Ba2Mn6O13 (C2/m)

The starting structure is that of Ba2Ti6O13 (C2/m), with Ti replaced by Mn.

VASP relaxed the atoms and the lattice in PBE+U, with PBE PAW potentials (O, Mn_pv, Ba_sv_GW), a 520 eV cutoff, Gaussian smearing of 0.05 eV, U = 3.9 eV on Mn d and 6×6×3 k-points along the computed cell's own vectors. r2SCAN was run once at that geometry, with no U, from the same starting spins. The spins are collinear and spin–orbit coupling is left out, so no moment has an orbital part. An atom's moment is the part within a sphere round it, so the atoms' moments needn't add up to the cell's. In a test, such moments on V to Ni lay typically 0.2 to 0.4 μB from measured ordered moments. In a test, a search of spin orders like the one below ended with antiparallel spins for three in four known antiferromagnets, and with parallel ones for seven in eight ferromagnets.

Computing times, on virtual CPUs of a shared Intel Xeon server
Method | k-points | Work | Runs | Total CPU time
PBE+U (VASP) | 6×6×3 | 1 cell of 21 atoms, relaxed | 6 | 6.2 h
r2SCAN (VASP) | 6×6×3 | 1 cell of 21 atoms, fixed geometry | 1 | 1.9 h
A total includes any relaxation, mostly from another method's geometry, and further runs for band edges, spin states, other properties or references, whose cells and meshes can differ.

In a metal, r2SCAN tends to overstate moments. The PBE+U formation energy is against the pure elements, each relaxed by the same method but with no U on Mn. It includes the fitted corrections of Wang et al. (2021) that the Materials Project uses: −0.687 eV for each O and −1.668 eV for each Mn. In a test on known compounds, such values lay typically 0.05 eV per atom from measured enthalpies, and over 0.18 in one case of ten. It doesn't show whether the crystal is stable against other compounds.

Property | Method and value
Net spin moment of the 21-atom cell | PBE+U gives 20.00 μB, r2SCAN gives 20.00 μB
Formation energy | PBE+U gives −2.182 eV/atom
Volume | PBE+U gives 12.70 Å³ per atom

In PBE+U the state given has parallel spins, and no gap or one of under 0.1 eV. Its spins started with sizes of 5 μB on Mn. The crystal was first relaxed from a start with parallel spins, and two other patterns of signs were then tried at that geometry. The first state is the one given. The nearest other had antiparallel spins that cancel, and lay 32 meV per atom of Mn above it. An order that wasn't tried may lie lower. The relaxation kept the symmetry of the atoms and their starting spins. Any distortions of under 0.02 Å were then averaged out.

The crystal is monoclinic (C2/m). Its 21-atom cell in extended XYZ format, in Å:
21
Lattice="0 -4.0296 0 -7.5246 2.0148 0.0156 1.3046 0 -8.7954" pbc="T T T"
O 0 -2.015 0
O -5.499 0 -6.204
O -0.721 -2.015 -2.575
O -5.053 0 -3.365
O -1.167 -2.015 -5.414
O -4.996 0 -0.812
O -1.224 -2.015 -7.967
O -2.506 0 -3.752
O -4.252 -2.015 -7.799
O -1.968 0 -0.981
O -2.945 0 -6.665
O -3.275 -2.015 -2.114
O -3.714 -2.015 -5.028
Mn -2.111 -2.015 -3.812
Mn -4.109 0 -4.967
Mn -3.613 0 -2.049
Mn -2.607 -2.015 -6.731
Mn -1.698 -2.015 -0.887
Mn -4.522 0 -7.893
Ba 0.273 0 -6.829
Ba -6.493 -2.015 -1.951

Spin moments in μB, in the same order of atoms:
PBE+U: −0.02 −0.09 −0.09 −0.09 −0.09 −0.06 −0.06 −0.16 −0.13 −0.13 −0.15 −0.15 −0.16 3.50 3.50 3.53 3.53 3.47 3.47 0.00 0.00
r2SCAN: 0.07 0.01 0.01 0.01 0.01 0.05 0.05 −0.07 −0.02 −0.02 −0.06 −0.06 −0.07 3.25 3.25 3.27 3.27 3.24 3.24 0.01 0.01